Relaxed structures: Fe5CoSe6

In Fe5CoSe6, every Se atom was replaced by S or Te. Each began in the structure of Fe5CoSe6, and the atoms and the lattice relaxed within its symmetry.

Fe5CoSe6 (P-3m1), spin-polarized, unstable to distortion according to a learned potential, relaxed in PBE (GPAW):
{"group": "P-3m1", "cell": {"a": 3.81, "c": 15.177}, "sites": [["Co", "1b", 0, 0, 0.5], ["Fe", "1a", 0, 0, 0], ["Fe", "2c", 0, 0, 0.1678], ["Fe", "2c", 0, 0, 0.3299], ["Se", "2d", "1/3", "2/3", 0.0801], ["Se", "2d", "1/3", "2/3", 0.4204], ["Se", "2d", "1/3", "2/3", 0.749]]}

Fe5CoS6 (P-3m1), held on the lattice of Fe5CoSe6, spin-polarized, relaxed in PBE (GPAW):
{"group": "P-3m1", "cell": {"a": 3.809, "c": 15.174}, "sites": [["Co", "1b", 0, 0, 0.5], ["Fe", "1a", 0, 0, 0], ["Fe", "2c", 0, 0, 0.1683], ["Fe", "2c", 0, 0, 0.3316], ["S", "2d", "1/3", "2/3", 0.0844], ["S", "2d", "1/3", "2/3", 0.4248], ["S", "2d", "1/3", "2/3", 0.7451]]}
